Relaxed structures from a DFT study of H on As's site in InAs (F-43m)

They can include metastable forms and reference structures, such as a clean host or a free molecule. Learned potentials proposed many of the starting structures, and made any amorphous part.

A periodic cell (As26HIn27), relaxed in r2SCAN+rVV10:
54
Lattice="9.1235 0 -9.1235 0 9.1235 -9.1235 9.1235 9.1235 0" pbc="T T T"
H 10.248 10.025 -17.346
As 16.732 16.731 -16.775
As 13.728 13.695 -16.677
In 11.74 9.675 -15.335
In 9.126 6.122 -15.212
In 12.183 15.242 -15.183
In 9.455 11.967 -15.136
As 10.624 7.719 -13.759
As 7.648 10.619 -13.7
As 13.67 10.619 -13.699
As 16.743 13.713 -13.686
As 13.739 16.735 -13.682
As 10.731 13.696 -13.636
In 6.107 6.086 -12.13
In 9.104 9.092 -12.111
In 12.281 12.19 -12.115
As 10.615 4.593 -10.701
As 13.679 7.595 -10.667
As 4.577 10.604 -10.694
As 16.713 10.626 -10.695
As 10.664 10.663 -10.666
As 7.592 13.667 -10.669
As 10.637 16.669 -10.724
As 7.599 7.584 -10.561
As 13.75 13.715 -10.557
In 6.184 3.055 -9.088
In 9.127 6.046 -9.057
In 3.078 6.165 -9.105
In 6.059 9.124 -9.063
In 12.181 9.148 -9.147
In 9.157 12.187 -9.14
As 10.68 7.607 -7.617
As 7.624 10.669 -7.618
As 13.713 10.654 -7.626
As 10.65 13.73 -7.626
As 7.757 4.44 -7.481
As 4.391 7.812 -7.519
In 6.037 6.138 -6.147
In 9.134 9.122 -6.117
In 15.23 9.127 -6.115
In 12.164 12.179 -6.138
In 6.114 12.131 -6.028
As 4.546 4.584 -4.613
As 7.603 7.595 -4.612
As 10.656 10.649 -4.609
In 6.094 3.069 -3.116
In 9.093 6.057 -3.09
In 3.028 6.17 -3.14
In 6.074 9.107 -3.082
In 12.135 9.099 -3.091
In 9.118 12.137 -3.08
In 3.26 3.265 -0.211
In 9.121 9.086 -0.12
In 6.095 6.093 -0.029

A periodic cell (As63HIn64), relaxed in r2SCAN+rVV10:
128
Lattice="-12.1647 0 12.1647 0 12.1647 12.1647 -12.1647 12.1647 0" pbc="T T T"
In -6.077 3.028 3.049
In -2.951 5.975 3.041
In -6.184 9.212 3.038
In -15.143 12.193 3.048
In -9.129 6.091 3.054
In -12.135 9.197 3.052
In -9.527 12.615 3.088
In -11.723 14.795 3.107
As -4.543 4.535 4.574
As -7.614 7.616 4.578
As -10.638 10.698 4.603
As -13.63 13.667 4.612
In -12.174 6.119 6.059
In -6.067 6.086 6.07
In -15.199 9.133 6.111
In -3.06 9.095 6.061
In -9.121 9.151 6.101
In -18.214 12.16 6.065
In -6.109 12.154 6.102
In -15.17 15.208 6.105
In -12.171 18.214 6.101
In -12.198 12.108 6.179
As -7.598 4.559 7.592
As -10.658 7.615 7.612
As -4.562 7.592 7.621
As -16.71 13.669 7.62
As -10.636 13.687 7.629
As -13.714 10.608 7.709
As -7.601 10.638 7.653
As -13.684 16.724 7.657
In -6.077 3.049 9.12
In -15.207 6.084 9.149
In -9.114 6.091 9.106
In -0.018 9.1 9.089
In -3.075 12.146 9.082
In -18.248 9.128 9.153
In -12.167 9.085 9.2
In -6.078 9.104 9.157
In -15.233 12.159 9.201
In -9.129 12.171 9.16
In -12.149 15.196 9.161
In -6.049 15.21 9.188
In -15.217 18.251 9.167
In -9.118 18.283 9.192
As -10.704 4.582 10.596
As -19.754 13.623 10.614
As -13.688 7.555 10.721
As -7.613 7.584 10.669
As -16.764 10.637 10.722
As -10.642 10.638 10.682
As -4.554 10.646 10.659
As -13.683 13.684 10.684
As -7.596 13.686 10.678
As -16.737 16.711 10.676
As -10.64 16.733 10.681
As -13.677 19.778 10.666
In -12.056 0.132 11.946
In -9.245 2.933 11.996
In -15.136 3.067 12.237
In -18.225 6.106 12.206
In -15.229 9.093 12.213
In -9.129 9.109 12.197
In -21.267 9.197 12.241
In -12.171 12.151 12.202
In -6.069 12.167 12.189
In -15.207 15.2 12.202
In -9.116 15.211 12.198
In -18.293 18.2 12.195
In -12.154 18.263 12.195
In -15.134 21.363 12.188
In -12.195 6.003 12.252
In -18.306 12.138 12.255
H -22.917 13.667 12.342
As -19.894 16.594 13.648
As -13.534 22.964 13.639
As -10.643 7.571 13.704
As -13.695 10.628 13.714
As -7.593 10.635 13.7
As -16.744 13.687 13.711
As -10.644 13.683 13.707
As -4.536 13.686 13.7
As -13.687 16.739 13.707
As -7.593 16.736 13.71
As -16.715 19.782 13.66
As -10.64 19.796 13.708
As -13.457 4.322 13.846
As -16.725 7.594 13.777
As -19.985 10.865 13.829
In -12.158 9.103 15.216
In -15.219 12.161 15.221
In -9.12 12.154 15.216
In -18.294 15.192 15.225
In -12.169 15.208 15.22
In -21.297 18.196 15.221
In -15.212 18.274 15.211
In -18.223 21.284 15.213
As -13.675 7.571 16.732
As -16.75 10.644 16.737
As -10.643 10.631 16.733
As -13.697 13.687 16.733
As -7.599 13.677 16.735
As -16.757 16.747 16.706
As -10.649 16.733 16.736
As -19.753 19.739 16.707
As -13.685 19.82 16.704
As -16.68 22.812 16.708
As -19.79 13.696 16.778
As -22.783 16.693 16.78
In -12.171 12.158 18.239
In -15.239 15.217 18.224
In -9.129 15.2 18.244
In -21.278 21.259 18.228
In -21.227 15.25 18.339
In -18.245 18.254 18.276
As -13.702 10.627 19.742
As -13.719 16.764 19.721
As -19.734 22.78 19.727
As -16.749 13.7 19.762
As -10.652 13.68 19.761
As -22.795 19.747 19.766
As -16.723 19.776 19.794
As -19.728 16.769 19.867
In -9.107 12.125 21.226
In -12.21 15.228 21.222
As -13.748 13.724 22.733
As -22.776 22.765 22.751
As -16.689 16.732 22.877
As -19.764 19.811 22.881

A periodic cell (As63HIn64), relaxed in r2SCAN+rVV10:
128
Lattice="-12.1647 0 12.1647 0 12.1647 12.1647 -12.1647 12.1647 0" pbc="T T T"
In -6.061 6.106 0.042
In -2.948 5.973 3.039
In -12.141 9.194 3.049
In -6.183 9.211 3.039
In -6.074 3.031 3.052
In -9.129 6.092 3.053
In -15.141 12.189 3.052
In -9.541 12.605 3.103
In -11.732 14.789 3.113
As -4.541 4.538 4.575
As -7.614 7.616 4.576
As -10.647 10.688 4.608
As -13.639 13.672 4.616
In -12.173 6.118 6.06
In -6.067 6.086 6.069
In -15.199 9.133 6.112
In -9.118 9.149 6.101
In -3.06 9.094 6.061
In -18.213 12.16 6.066
In -6.113 12.153 6.098
In -15.175 15.204 6.109
In -12.167 18.213 6.103
In -12.204 12.114 6.176
As -7.597 4.561 7.592
As -10.656 7.616 7.613
As -4.563 7.593 7.62
As -16.713 13.671 7.621
As -10.638 13.685 7.629
As -13.713 10.609 7.707
As -7.602 10.639 7.654
As -13.683 16.723 7.654
In -6.078 3.047 9.119
In -9.115 6.087 9.108
In -0.016 9.1 9.094
In -3.073 12.147 9.086
In -15.207 6.085 9.15
In -18.246 9.128 9.154
In -12.168 9.086 9.2
In -6.077 9.105 9.158
In -15.233 12.161 9.197
In -9.131 12.172 9.16
In -12.15 15.195 9.159
In -6.048 15.212 9.195
In -15.216 18.249 9.162
In -9.118 18.28 9.193
As -10.711 4.585 10.597
As -19.749 13.62 10.608
As -13.69 7.559 10.72
As -7.614 7.583 10.668
As -16.762 10.64 10.718
As -10.643 10.638 10.682
As -4.554 10.647 10.662
As -13.684 13.685 10.682
As -7.598 13.686 10.679
As -16.739 16.712 10.673
As -10.642 16.731 10.681
As -13.678 19.775 10.666
In -12.043 0.139 11.952
In -9.247 2.928 11.979
In -15.141 3.063 12.241
In -15.231 9.095 12.211
In -9.128 9.11 12.196
In -21.263 9.197 12.243
In -12.172 12.153 12.201
In -6.07 12.169 12.191
In -15.21 15.2 12.2
In -9.115 15.213 12.198
In -18.301 18.19 12.195
In -12.154 18.262 12.196
In -15.135 21.359 12.189
In -12.196 6.011 12.254
In -18.311 12.132 12.254
H -22.849 13.685 12.33
As -19.906 16.587 13.649
As -13.534 22.965 13.632
As -10.641 7.573 13.706
As -13.695 10.628 13.711
As -7.592 10.635 13.702
As -16.748 13.683 13.708
As -10.643 13.683 13.706
As -4.537 13.682 13.705
As -13.689 16.739 13.705
As -7.592 16.735 13.711
As -16.72 19.776 13.655
As -10.64 19.797 13.708
As -13.459 4.324 13.835
As -16.726 7.595 13.776
As -19.994 10.868 13.842
In -12.161 9.103 15.217
In -15.218 12.162 15.219
In -9.119 12.155 15.216
In -18.294 15.192 15.223
In -12.169 15.209 15.218
In -21.3 18.196 15.224
In -15.213 18.274 15.21
In -18.223 21.282 15.213
As -13.674 7.569 16.734
As -16.75 10.646 16.735
As -10.642 10.631 16.731
As -13.695 13.687 16.732
As -7.596 13.678 16.734
As -16.758 16.747 16.705
As -10.648 16.733 16.735
As -19.751 19.737 16.707
As -13.686 19.818 16.707
As -16.681 22.81 16.71
As -19.798 13.703 16.777
As -22.785 16.69 16.781
In -12.17 12.158 18.239
In -15.238 15.218 18.222
In -9.126 15.202 18.243
In -21.277 21.258 18.226
In -21.231 15.255 18.344
In -18.243 18.254 18.277
As -13.701 10.627 19.744
As -13.721 16.765 19.721
As -19.732 22.777 19.726
As -16.752 13.703 19.762
As -10.648 13.68 19.759
As -22.792 19.748 19.769
As -16.722 19.776 19.794
As -19.725 16.768 19.868
In -9.102 12.125 21.224
In -12.208 15.229 21.217
As -13.742 13.729 22.739
As -22.77 22.767 22.752
As -16.685 16.734 22.881
As -19.764 19.81 22.879

A periodic cell (As26HIn27), relaxed in r2SCAN+rVV10:
54
Lattice="9.1235 0 -9.1235 0 9.1235 -9.1235 9.1235 9.1235 0" pbc="T T T"
H 10.194 10.029 -17.308
As 16.71 16.72 -16.755
As 13.741 13.703 -16.64
In 11.798 9.705 -15.436
In 9.134 6.144 -15.187
In 12.182 15.244 -15.172
In 9.271 12.121 -15.095
In 15.245 12.143 -15.112
As 10.664 7.754 -13.779
As 7.614 10.619 -13.68
As 13.666 10.61 -13.694
As 16.765 13.719 -13.659
As 13.725 16.742 -13.66
As 10.722 13.7 -13.622
In 12.128 6.156 -12.237
In 6.107 6.088 -12.127
In 9.131 9.102 -12.13
In 12.26 12.161 -12.116
As 13.659 7.591 -10.651
As 16.687 10.625 -10.684
As 10.62 16.682 -10.689
As 10.65 4.546 -10.63
As 7.621 7.589 -10.585
As 4.564 10.6 -10.648
As 10.649 10.665 -10.642
As 7.586 13.667 -10.649
As 13.722 13.716 -10.579
In 3.207 12.278 -9.159
In 6.127 3.04 -9.102
In 9.137 6.052 -9.075
In 3.067 6.154 -9.1
In 6.086 9.109 -9.07
In 12.159 9.137 -9.127
In 9.143 12.19 -9.111
As 10.659 7.603 -7.592
As 7.614 10.668 -7.595
As 13.682 10.653 -7.608
As 10.641 13.736 -7.606
As 7.676 4.492 -7.528
As 4.412 7.792 -7.535
In 6.008 6.149 -6.126
In 9.121 9.126 -6.089
In 15.207 9.124 -6.111
In 12.141 12.179 -6.11
As 4.53 4.582 -4.591
As 7.59 7.588 -4.592
As 10.642 10.648 -4.574
In 6.059 3.074 -3.071
In 9.087 6.067 -3.061
In 6.056 9.1 -3.068
In 12.129 9.103 -3.057
In 9.12 12.147 -3.031
In 9.077 9.09 -0.093
In 6.075 6.088 -0.02

A periodic cell (As63HIn64), relaxed in r2SCAN+rVV10:
128
Lattice="-12.1647 0 12.1647 0 12.1647 12.1647 -12.1647 12.1647 0" pbc="T T T"
In -12.16 9.176 3.042
In -15.17 12.172 3.038
As -7.63 7.628 4.55
As -4.555 4.547 4.552
As -10.654 10.717 4.553
As -13.626 13.67 4.557
In -6.088 6.099 6.044
In -3.073 9.104 6.039
In -12.172 6.104 6.077
In -15.198 9.137 6.117
In -9.141 9.172 6.059
In -12.204 12.124 6.145
In -18.237 12.163 6.076
In -6.106 12.168 6.086
In -15.173 15.203 6.056
In -12.174 18.224 6.081
As -7.608 4.57 7.583
As -10.66 7.635 7.599
As -4.578 7.598 7.593
As -7.616 10.649 7.617
As -16.706 13.677 7.6
As -10.638 13.699 7.597
As -13.692 16.718 7.617
As -13.71 10.63 7.697
In -6.084 3.043 9.095
In -9.136 6.098 9.097
In -3.068 6.073 9.121
In -6.103 9.11 9.124
In -0.035 9.083 9.074
In -3.098 12.137 9.068
In -9.131 12.187 9.131
In -12.15 15.206 9.131
In -15.197 6.087 9.166
In -18.246 9.137 9.165
In -12.166 9.104 9.191
In -15.235 12.172 9.194
In -6.043 15.216 9.185
In -9.117 18.292 9.187
As -10.71 4.565 10.619
As -4.579 10.632 10.639
As -19.772 13.624 10.623
As -13.705 19.757 10.636
As -13.675 7.573 10.723
As -7.619 7.588 10.655
As -16.763 10.658 10.724
As -10.636 10.656 10.667
As -13.679 13.7 10.669
As -7.599 13.691 10.663
As -16.747 16.714 10.653
As -10.647 16.738 10.663
In -8.967 3.205 11.969
In -15.124 3.051 12.218
In -18.226 6.11 12.199
In -15.224 9.11 12.21
In -9.119 9.129 12.182
In -21.291 9.213 12.214
In -3.011 9.161 12.16
In -12.166 12.168 12.188
In -6.072 12.17 12.173
In -15.205 15.218 12.182
In -9.118 15.219 12.178
In -18.242 18.256 12.179
In -12.168 18.266 12.172
In -12.192 6.02 12.268
In -18.306 12.151 12.268
H -23.205 13.427 12.721
As -13.622 22.88 13.638
As -10.635 7.597 13.698
As -13.687 10.646 13.706
As -7.591 10.645 13.698
As -16.732 13.7 13.703
As -10.64 13.694 13.698
As -4.54 13.687 13.686
As -19.773 16.715 13.737
As -13.688 16.745 13.698
As -7.6 16.741 13.696
As -16.707 19.789 13.684
As -10.655 19.801 13.684
As -13.458 4.324 13.835
As -16.73 7.609 13.763
As -20.006 10.878 13.814
In -15.121 5.982 15.185
In -12.158 9.119 15.215
In -18.363 9.228 15.177
In -15.213 12.171 15.218
In -9.124 12.163 15.211
In -21.68 12.651 15.225
In -23.856 14.804 15.241
In -12.17 15.212 15.211
In -6.08 15.196 15.194
In -15.199 18.27 15.222
In -9.143 18.266 15.193
In -18.228 21.299 15.22
In -18.235 15.188 15.265
In -21.3 18.265 15.256
As -13.681 7.578 16.714
As -10.637 10.637 16.735
As -16.76 10.654 16.714
As -13.693 13.696 16.733
As -7.599 13.684 16.727
As -10.653 16.742 16.724
As -16.724 16.757 16.744
As -19.739 19.772 16.744
As -13.682 19.808 16.727
As -16.695 22.816 16.729
As -19.782 13.708 16.769
As -22.778 16.712 16.762
In -12.18 12.152 18.236
In -9.13 15.21 18.229
In -15.21 15.22 18.257
In -21.219 15.27 18.322
In -18.231 18.264 18.294
In -21.279 21.283 18.258
As -13.715 10.621 19.731
As -10.654 13.684 19.744
As -16.754 13.703 19.755
As -13.691 16.752 19.768
As -22.801 19.743 19.758
As -16.712 19.786 19.813
As -19.749 22.806 19.77
As -19.725 16.774 19.866
In -9.171 12.126 21.255
In -12.21 15.165 21.257
As -13.77 13.668 22.733
As -22.842 22.757 22.753
As -16.685 16.732 22.879
As -19.768 19.818 22.88
In -12.144 12.225 24.188

A periodic cell (As26HIn27, charge +2), relaxed in HSE06:
54
Lattice="9.1235 0 -9.1235 0 9.1235 -9.1235 9.1235 9.1235 0" pbc="T T T"
H 10.674 11.613 -16.716
As 13.692 13.699 -16.656
As 16.694 16.665 -16.685
In 12.218 15.285 -15.157
As 7.708 10.68 -13.77
As 13.718 10.708 -13.654
As 10.716 13.701 -13.682
As 16.734 13.709 -13.663
As 10.619 7.543 -13.641
As 13.727 16.798 -13.643
In 6.099 6.119 -12.15
In 9.14 9.167 -12.163
In 6.085 12.139 -12.154
In 12.161 12.177 -12.106
As 7.59 7.672 -10.657
As 16.706 10.7 -10.667
As 10.68 16.665 -10.681
As 10.601 4.569 -10.625
As 13.69 7.597 -10.642
As 10.665 10.632 -10.626
As 7.608 13.65 -10.642
As 13.706 13.709 -10.641
As 4.469 10.681 -10.533
In 9.102 6.153 -9.149
In 12.163 9.1 -9.108
In 6.082 9.168 -9.11
In 9.122 12.134 -9.124
In 15.168 12.167 -9.099
In 12.14 15.15 -9.096
In 12.065 3.153 -8.991
As 7.619 4.567 -7.656
As 4.601 7.543 -7.636
As 10.655 7.587 -7.592
As 7.62 10.63 -7.584
As 13.682 10.624 -7.608
As 10.648 13.628 -7.6
In 9.237 3.162 -6.168
In 6.103 0.046 -6.077
In 6.118 6.026 -6.053
In 9.139 9.101 -6.085
In 12.173 12.129 -6.075
In 6.144 12.178 -6.085
In 9.158 15.15 -6.101
In 3.374 8.801 -5.751
As 4.566 4.518 -4.559
As 7.603 7.593 -4.564
As 10.64 10.626 -4.566
In 0.031 3.048 -3.075
In 9.096 6.032 -3.076
In 3.047 0.046 -3.022
In 3.078 6.026 -3.002
In 6.088 9.109 -3.04
In 8.799 8.789 -0.324
In 6.053 6.032 -0.026

A periodic cell (As26HIn27, charge +1, net moment 1 μB), relaxed in HSE06:
54
Lattice="9.1235 0 -9.1235 0 9.1235 -9.1235 9.1235 9.1235 0" pbc="T T T"
In 15.23 15.222 -18.221
H 10.487 10.491 -17.635
As 16.816 16.812 -16.76
As 13.645 13.625 -16.74
In 9.14 6.12 -15.217
In 15.22 12.188 -15.201
In 12.282 9.15 -15.112
As 10.668 7.618 -13.679
As 16.742 13.718 -13.706
As 13.717 16.718 -13.718
As 7.581 10.605 -13.635
As 13.747 10.69 -13.616
As 10.711 13.721 -13.624
In 6.097 6.09 -12.173
In 18.232 12.186 -12.179
In 9.163 9.117 -12.127
In 12.185 12.154 -12.099
As 16.708 10.669 -10.667
As 10.668 16.726 -10.656
As 10.642 4.503 -10.597
As 7.622 7.587 -10.642
As 13.684 7.591 -10.613
As 4.544 10.58 -10.623
As 10.648 10.646 -10.607
As 7.602 13.68 -10.619
As 13.701 13.715 -10.63
In 9.151 6.086 -9.118
In 6.122 9.112 -9.114
In 12.165 9.116 -9.102
In 2.959 12.008 -9.067
In 15.181 12.146 -9.128
In 9.122 12.166 -9.096
In 12.152 15.202 -9.116
As 7.582 4.569 -7.624
As 4.552 7.618 -7.616
As 10.641 7.604 -7.586
As 7.603 10.644 -7.586
As 13.672 10.65 -7.594
As 10.643 13.69 -7.592
In 6.056 6.1 -6.056
In 12.189 6.086 -6.108
In 9.127 9.133 -6.069
In 15.218 9.128 -6.123
In 12.147 12.162 -6.071
In 8.922 3.283 -5.814
As 4.551 4.549 -4.553
As 7.607 7.596 -4.559
As 10.639 10.644 -4.548
In 12.178 9.094 -3.084
In 6.043 3.062 -2.987
In 3.058 6.059 -3.001
In 9.105 6.103 -3.004
In 6.099 9.087 -3.008
In 0.09 0.12 -0.083

A periodic cell (As26HIn27), relaxed in HSE06:
54
Lattice="9.1235 0 -9.1235 0 9.1235 -9.1235 9.1235 9.1235 0" pbc="T T T"
H 9.815 10.426 -17.362
As 16.737 16.733 -16.756
As 13.723 13.687 -16.67
In 9.573 11.735 -15.26
In 9.138 6.12 -15.205
In 11.865 9.559 -15.195
In 12.152 15.198 -15.155
In 15.216 18.224 -15.203
As 10.643 7.664 -13.698
As 7.686 10.581 -13.713
As 10.652 13.629 -13.684
As 16.738 13.726 -13.677
As 13.705 16.71 -13.662
As 13.687 10.672 -13.648
In 9.128 15.183 -12.184
In 6.089 6.081 -12.108
In 9.104 9.064 -12.086
In 12.225 12.225 -12.101
As 16.613 10.637 -10.754
As 10.6 4.55 -10.682
As 4.616 10.58 -10.687
As 7.612 13.66 -10.653
As 13.668 7.565 -10.648
As 10.664 10.642 -10.647
As 10.608 16.736 -10.636
As 7.6 7.556 -10.536
As 13.711 13.727 -10.538
In 18.144 9.185 -9.228
In 6.159 3.063 -9.078
In 3.055 6.176 -9.066
In 12.177 9.126 -9.123
In 9.157 12.165 -9.121
In 6.108 15.205 -9.136
In 9.112 6 -9.025
In 6.064 9.092 -9.032
As 10.671 7.578 -7.603
As 7.625 10.648 -7.596
As 13.716 10.632 -7.609
As 10.651 13.71 -7.602
As 7.787 4.361 -7.453
As 4.426 7.762 -7.468
In 6.087 6.059 -6.134
In 9.135 9.097 -6.097
In 12.172 12.154 -6.119
In 6.126 12.14 -6.032
As 4.566 4.543 -4.59
As 7.604 7.565 -4.596
As 10.651 10.633 -4.592
In 6.151 3.038 -3.119
In 3.035 6.098 -3.098
In 6.033 9.056 -3.102
In 12.13 9.096 -3.058
In 9.093 12.118 -3.083
In 3.295 3.257 -0.235

A periodic cell (As26HIn27, charge -2), relaxed in HSE06:
54
Lattice="9.1235 0 -9.1235 0 9.1235 -9.1235 9.1235 9.1235 0" pbc="T T T"
In 9.509 9.47 -18.178
In 15.2 15.235 -18.178
As 13.496 13.619 -16.891
As 16.843 16.86 -16.855
H 10.769 9.414 -16.51
In 9.599 12.136 -15.454
In 6.2 9.164 -15.253
In 15.062 12.219 -15.302
In 12.016 9.095 -15.223
In 12.216 15.221 -15.232
In 18.196 15.268 -15.249
As 13.579 10.638 -13.771
As 7.761 10.75 -13.815
As 16.656 13.69 -13.78
As 10.648 13.782 -13.668
As 13.73 16.802 -13.745
As 10.635 7.514 -13.612
In 3.082 9.139 -12.15
In 9.107 9.14 -12.206
In 15.147 9.2 -12.209
In 12.151 12.206 -12.196
In 18.158 12.199 -12.196
In 15.19 15.227 -12.212
In 6.089 12.129 -12.131
As 7.54 7.666 -10.67
As 16.739 10.591 -10.672
As 10.638 10.659 -10.66
As 13.709 13.683 -10.659
As 10.665 16.748 -10.651
As 10.577 4.541 -10.633
As 13.698 7.614 -10.648
As 7.583 13.704 -10.628
As 4.391 10.743 -10.503
In 6.155 3.049 -9.162
In 9.062 6.118 -9.165
In 3.071 6.108 -9.149
In 12.167 9.14 -9.129
In 5.992 9.158 -9.129
In 9.119 12.178 -9.118
In 11.472 2.788 -8.8
As 7.69 4.511 -7.578
As 4.574 7.583 -7.555
As 10.625 7.615 -7.619
As 7.557 10.665 -7.61
As 13.716 10.667 -7.623
As 10.646 13.713 -7.609
In 6.13 6.04 -6.084
In 9.111 9.152 -6.091
In 12.158 12.163 -6.096
As 7.579 7.631 -4.561
As 10.633 10.661 -4.551
As 4.577 4.53 -4.549
In 3.057 6.026 -2.971
In 9.106 6.141 -3.005

A periodic cell (As26HIn27, charge -4), relaxed in HSE06:
54
Lattice="9.1235 0 -9.1235 0 9.1235 -9.1235 9.1235 9.1235 0" pbc="T T T"
In 15.182 15.234 -18.184
In 9.473 9.497 -17.697
As 13.63 13.656 -16.718
As 16.727 16.747 -16.714
In 9.627 11.804 -15.682
In 11.625 9.437 -15.526
In 15.088 12.097 -15.151
In 6.105 9.097 -15.139
In 12.092 15.14 -15.145
In 18.16 15.213 -15.13
As 13.496 10.513 -13.78
As 7.734 10.706 -13.823
As 10.622 7.593 -13.666
As 10.481 13.633 -13.736
As 13.644 16.695 -13.662
As 16.67 13.598 -13.644
In 12.117 12.179 -12.259
In 9.049 9.094 -12.194
In 12.106 6.086 -12.127
In 3.042 9.111 -12.093
In 15.174 9.286 -12.149
In 18.175 12.092 -12.059
In 15.155 15.154 -12.124
In 9.209 15.301 -12.116
As 4.662 10.719 -10.752
As 10.601 10.642 -10.66
As 10.624 4.509 -10.586
As 7.569 7.568 -10.612
As 13.676 7.62 -10.641
As 13.632 13.618 -10.612
As 7.603 13.749 -10.639
As 16.801 10.51 -10.474
As 10.581 16.867 -10.508
In 6.16 3.057 -9.098
In 9.056 6.014 -9.058
In 3.053 6.155 -9.132
In 6.005 9.109 -9.129
In 12.146 9.142 -9.114
In 3.024 12.06 -9.097
In 9.105 12.191 -9.115
H 2.53 10.484 -8.394
As 10.618 7.594 -7.588
As 7.563 10.646 -7.599
As 13.691 10.643 -7.572
As 10.619 13.728 -7.581
As 7.648 4.497 -7.458
As 4.453 7.717 -7.532
In 3.029 3.066 -6.067
In 6.058 6.155 -6.147
In 9.083 9.121 -6.048
As 4.559 4.613 -4.561
As 7.553 7.632 -4.505
As 10.633 10.646 -4.529
In 6.213 3.072 -3.163

A periodic cell (As26HIn27, charge -3, net moment 1 μB), relaxed in HSE06:
54
Lattice="9.1235 0 -9.1235 0 9.1235 -9.1235 9.1235 9.1235 0" pbc="T T T"
In 15.209 15.243 -18.198
In 9.388 9.55 -17.745
As 13.671 13.661 -16.731
As 16.738 16.759 -16.721
In 9.415 11.673 -15.461
In 11.655 9.553 -15.439
In 15.125 12.109 -15.154
In 12.088 15.104 -15.175
In 15.17 18.165 -15.164
In 9.048 6.101 -15.139
As 10.498 13.58 -13.75
As 10.63 7.623 -13.69
As 13.562 10.541 -13.739
As 7.641 10.585 -13.732
As 13.613 16.651 -13.661
As 16.686 13.622 -13.648
In 12.12 6.107 -12.159
In 15.195 9.23 -12.151
In 12.14 12.172 -12.23
In 9.069 9.04 -12.134
In 3.023 9.098 -12.113
In 18.19 12.106 -12.087
In 15.156 15.148 -12.122
In 9.215 15.286 -12.132
As 4.702 10.662 -10.791
As 10.608 10.633 -10.656
As 10.651 4.517 -10.621
As 7.57 7.522 -10.574
As 13.681 7.611 -10.642
As 13.621 13.645 -10.593
As 7.622 13.745 -10.646
As 16.775 10.543 -10.521
As 10.558 16.889 -10.503
In 3.164 12.109 -9.224
In 6.137 3.051 -9.11
In 3.033 6.183 -9.122
In 6.028 9.101 -9.108
In 12.149 9.132 -9.116
In 9.119 12.188 -9.116
In 9.095 5.98 -9.05
H 2.405 10.757 -8.371
As 10.627 7.58 -7.591
As 7.579 10.647 -7.601
As 13.688 10.635 -7.578
As 10.62 13.735 -7.585
As 7.668 4.449 -7.468
As 4.417 7.764 -7.519
In 6.059 6.16 -6.155
In 3.029 3.064 -6.082
In 9.101 9.121 -6.061
As 4.563 4.613 -4.582
As 7.578 7.615 -4.528
As 10.639 10.647 -4.542
In 6.204 3.102 -3.157

A periodic cell (As26HIn27, charge -1, net moment 1 μB), relaxed in HSE06:
54
Lattice="9.1235 0 -9.1235 0 9.1235 -9.1235 9.1235 9.1235 0" pbc="T T T"
H 10.587 9.408 -16.789
As 13.645 13.705 -16.717
As 16.7 16.691 -16.728
In 9.545 12.178 -15.589
In 11.98 9.166 -15.362
In 6.16 9.179 -15.194
In 15.146 12.164 -15.191
In 18.211 15.185 -15.184
In 12.22 15.284 -15.155
As 7.77 10.789 -13.858
As 10.62 7.594 -13.69
As 13.617 10.571 -13.75
As 10.668 13.709 -13.718
As 16.702 13.651 -13.662
As 13.732 16.824 -13.648
In 6.087 6.099 -12.158
In 12.174 6.107 -12.165
In 9.103 9.186 -12.235
In 12.188 12.168 -12.212
In 9.129 3.055 -12.108
In 3.055 9.172 -12.1
In 15.225 9.194 -12.149
As 13.693 7.631 -10.651
As 7.559 7.712 -10.679
As 10.649 10.659 -10.67
As 7.593 13.664 -10.657
As 13.719 13.65 -10.654
As 10.656 16.68 -10.679
As 10.634 4.614 -10.612
As 16.821 10.592 -10.556
As 4.392 10.784 -10.489
In 9.073 6.174 -9.167
In 6.158 3.054 -9.111
In 6.002 9.187 -9.134
In 12.168 9.153 -9.121
In 9.126 12.159 -9.122
In 12.195 15.187 -9.149
In 0.135 9.068 -9.01
In 11.783 3.069 -8.759
As 7.659 4.598 -7.595
As 4.547 7.607 -7.609
As 10.651 7.623 -7.601
As 7.575 10.66 -7.598
As 13.716 10.662 -7.606
As 10.64 13.692 -7.606
In 6.09 6.103 -6.079
In 9.127 9.15 -6.085
In 12.16 12.163 -6.09
As 4.561 4.562 -4.568
As 7.599 7.63 -4.557
As 10.642 10.66 -4.539
In 6.075 3.019 -3.057
In 9.108 6.068 -3.071
In 6.057 6.069 -0.019

A periodic cell (As26HIn27, charge +2), relaxed in DD-RSH-CAM:
54
Lattice="9.1235 0 -9.1235 0 9.1235 -9.1235 9.1235 9.1235 0" pbc="T T T"
H 10.671 11.599 -16.714
As 13.687 13.694 -16.658
As 16.696 16.668 -16.684
In 12.221 15.285 -15.154
As 7.714 10.685 -13.776
As 13.713 10.713 -13.659
As 10.715 13.696 -13.687
As 16.734 13.71 -13.663
As 10.617 7.546 -13.644
As 13.729 16.802 -13.642
In 6.099 6.12 -12.15
In 9.139 9.169 -12.165
In 6.085 12.133 -12.154
In 12.159 12.178 -12.105
As 7.589 7.676 -10.658
As 16.711 10.705 -10.662
As 10.682 16.668 -10.679
As 10.603 4.564 -10.619
As 13.691 7.598 -10.644
As 10.665 10.631 -10.625
As 7.606 13.65 -10.643
As 13.706 13.711 -10.641
As 4.464 10.686 -10.527
In 9.1 6.153 -9.151
In 12.162 9.097 -9.108
In 6.079 9.17 -9.11
In 9.121 12.133 -9.125
In 15.167 12.167 -9.098
In 12.138 15.15 -9.095
In 12.05 3.136 -8.975
As 7.625 4.561 -7.655
As 4.598 7.546 -7.638
As 10.655 7.582 -7.592
As 7.621 10.629 -7.583
As 13.681 10.623 -7.608
As 10.648 13.625 -7.6
In 9.254 3.145 -6.184
In 6.105 0.049 -6.076
In 6.119 6.024 -6.056
In 9.139 9.098 -6.085
In 12.174 12.128 -6.074
In 6.146 12.179 -6.087
In 9.159 15.15 -6.102
In 3.357 8.818 -5.768
As 4.568 4.518 -4.558
As 7.601 7.594 -4.563
As 10.639 10.625 -4.567
In 0.034 3.049 -3.075
In 9.099 6.031 -3.078
In 3.047 0.049 -3.02
In 3.076 6.025 -3.001
In 6.088 9.116 -3.041
In 8.817 8.806 -0.306
In 6.052 6.032 -0.024
